Monoclinic Ti2HfCN2 from first principles

Ti2HfCN2 was derived from Ti2HfCN2 (Imm2; itself made from TiN by substitution) by rearranging the C and N atoms into a pattern of space group C2/m.

Method
Structure relaxed by PBEsol in the program VASP. Relaxed separately: the machine-learned potential PET-MAD-S 1.6.

Computing times, on virtual CPUs of a shared server
Method | k-points | One run
PBEsol (VASP) | 6×7×7 | 2.6 min on 4 CPUs
PET-MAD-S 1.6 | n/a | under 1 s on 1 CPU
One run is the wall time to compute the 12-atom cell from scratch, at fixed geometry with those k-points, plus any analysis of its bands, orbitals and charges, which differs between methods.

The density of states is a broadened average over interpolated bands, and can be 20% or more from the value at the Fermi level itself. The formation energy's elemental references include diamond-cubic C.

Properties
Formation energy (eV/atom): PBEsol gives −1.636, PET-MAD-S 1.6 gives −1.709
Volume per atom (Å³): PBEsol gives 10.29, PET-MAD-S 1.6 gives 10.55
Bulk modulus (GPa): PET-MAD-S 1.6 gives 241
Density of states within 0.4 eV of E_F (states/eV per atom): PBEsol gives 0.33

It has no band gap in PBEsol, and the states at the Fermi level are mainly Ti d.

Stability
At 0 K, PET-MAD-S 1.6 finds no imaginary vibration at the zone centre. In PBEsol another ordering, of space group C2/c, lies 4 meV/atom lower.

Structure
The crystal is monoclinic, C2/m (No. 12), with a = 5.321 Å, b = 9.227 Å, c = 5.332 Å, β = 109.3°. Its sites are C 4g (0, 0.173, 0); N 4h (0, 0.327, 1/2), 2b (0, 1/2, 0), 2c (0, 0, 1/2); Ti 8j (0.254, 0.330, 0.244); Hf 4i (0.250, 0, 0.252).